Tl2InWO3F3 (R3)

This crystal was derived from Tl3WO3F3 (R3) by replacing 33.3% of the Tl by In in an ordered pattern.

r2SCAN: meta-GGA DFT (VASP), gave the structure
HSE06: hybrid DFT (VASP), relaxed for itself
PBEsol: plane-wave DFT (VASP), relaxed for itself

Computing times, on virtual CPUs of a shared Intel Xeon server
Method | k-points | One run
r2SCAN (VASP) | 5×5×5 | not given
PBEsol (VASP) | 5×5×5 | not given
SCAN+rVV10 (VASP) | 5×5×5 | not given
rSCAN (GPAW) | 5×5×5 | 14 min on 4 CPUs
HSE06 (VASP) | 2×2×2 | not given
r2SCANh (VASP) | 3×3×3 | not given
One run is the wall time to compute the 10-atom cell from scratch, at fixed geometry with those k-points, plus any analysis of its bands, orbitals and charges, which differs between methods. Semilocal runs correct the energies, forces and stresses of HSE06 (VASP) for a coarse k-mesh, and a single run's time leaves them out.

Spin-orbit coupling is left out of the properties listed below, though the crystal holds Tl and W. Optical values are for the mean permittivity over polarisations, from direct transitions, broadened by 0.1 eV or more, and lack excitons, local fields and phonons. They have a k-mesh of their own (8×8×8), which can leave them a few per cent off. For HSE06 they come from its own bands, often on a coarser mesh. The onset of absorption is not the band gap. In tests on known crystals, it was typically 23% too low in PBEsol and 8% too low in r2SCAN, but 9% too high with the hybrid HSE06. In tests on transparent crystals, the index at 589 nm was typically 11% too high in PBEsol and 6% too high in r2SCAN, and 3 or 4% off with the hybrid HSE06. The HSE06 k-mesh is coarse, which can put its gap about 0.1 eV off.

data_Tl2InWO3F3
_symmetry_space_group_name_H-M 'R3'
_symmetry_Int_Tables_number 146
_cell_length_a 6.211
_cell_length_b 6.211
_cell_length_c 16.995
_cell_angle_alpha 90
_cell_angle_beta 90
_cell_angle_gamma 120
loop_
_atom_site_label
_atom_site_fract_x
_atom_site_fract_y
_atom_site_fract_z
O1 0.2979 0.1 0.2137
F1 0.0666 0.5821 0.0104
W1 0 0 0.2583
In1 0 0 0.9762
Tl1 0 0 0.7618
Tl2 0 0 0.492

Band gap (eV): r2SCAN gives 3.04, HSE06 gives 3.81, PBEsol gives 2.75
Formation energy (eV/atom): r2SCAN gives −2.044, HSE06 gives −1.899, PBEsol gives −1.869
Volume per atom (Å³): r2SCAN gives 18.93, HSE06 gives 19.62, PBEsol gives 18.54
Onset of strong absorption (10 per μm), in eV: r2SCAN gives 3.10, HSE06 gives 3.89, PBEsol gives 2.84
Reflectance at 589 nm (%): r2SCAN gives 15.4, HSE06 gives 11.5, PBEsol gives 18.6
Refractive index at 589 nm: r2SCAN gives 2.29, HSE06 gives 2.03, PBEsol gives 2.52

In r2SCAN the gap is nearly direct; the valence edge is mainly In s and O p.

At 0 K, the machine-learned potential PET-OMat-S finds almost no stiffness against one strain.